Relaxed structures: CoNi3Si8

The Co and Ni atoms of CoNi3Si8 were arranged in different patterns on the sites that they share. All patterns used one cell of 24 atoms with 8 of these sites, and the atoms and the lattice relaxed.

CoNi3Si8 (P4/mmm), relaxed in r2SCAN:
{"group": "P4/mmm", "cell": {"a": 3.782, "c": 10.716}, "sites": [["Co", "1d", 0.5, 0.5, 0.5], ["Ni", "1c", 0.5, 0.5, 0], ["Ni", "2g", 0, 0, 0.2484], ["Si", "4i", 0, 0.5, 0.126], ["Si", "4i", 0, 0.5, 0.3782]]}

CoNi3Si8 (I4/mmm), relaxed in LDA:
{"group": "I4/mmm", "cell": {"a": 5.308, "c": 21.326}, "sites": [["Co", "4e", 0, 0, 0.3746], ["Ni", "4c", 0, 0.5, 0], ["Ni", "4d", 0, 0.5, 0.25], ["Ni", "4e", 0, 0, 0.1245], ["Si", "16m", 0.2479, 0.2479, 0.437], ["Si", "16m", 0.249, 0.249, 0.313]]}

CoNi3Si8 (I4/mmm), relaxed in r2SCAN:
{"group": "I4/mmm", "cell": {"a": 5.342, "c": 21.462}, "sites": [["Co", "4e", 0, 0, 0.3745], ["Ni", "4c", 0, 0.5, 0], ["Ni", "4d", 0, 0.5, 0.25], ["Ni", "4e", 0, 0, 0.1245], ["Si", "16m", 0.2479, 0.2479, 0.437], ["Si", "16m", 0.2491, 0.2491, 0.313]]}

CoNi3Si8 (Imma), relaxed in LDA:
{"group": "Imma", "cell": {"a": 5.307, "b": 5.314, "c": 21.316}, "sites": [["Co", "4e", 0, 0.25, 0.437], ["Ni", "4e", 0, 0.25, 0.1875], ["Ni", "4e", 0, 0.25, 0.6882], ["Ni", "4e", 0, 0.25, 0.9372], ["Si", "8f", 0.2464, 0, 0.5], ["Si", "8g", 0.25, 0.001, 0.25], ["Si", "16j", 0.2482, 0.0011, 0.3761]]}

CoNi3Si8 (Imma), relaxed in r2SCAN:
{"group": "Imma", "cell": {"a": 5.34, "b": 5.344, "c": 21.472}, "sites": [["Co", "4e", 0, 0.25, 0.437], ["Ni", "4e", 0, 0.25, 0.1875], ["Ni", "4e", 0, 0.25, 0.6883], ["Ni", "4e", 0, 0.25, 0.9372], ["Si", "8f", 0.2463, 0, 0.5], ["Si", "8g", 0.25, 0.001, 0.25], ["Si", "16j", 0.2482, 0.0011, 0.3761]]}
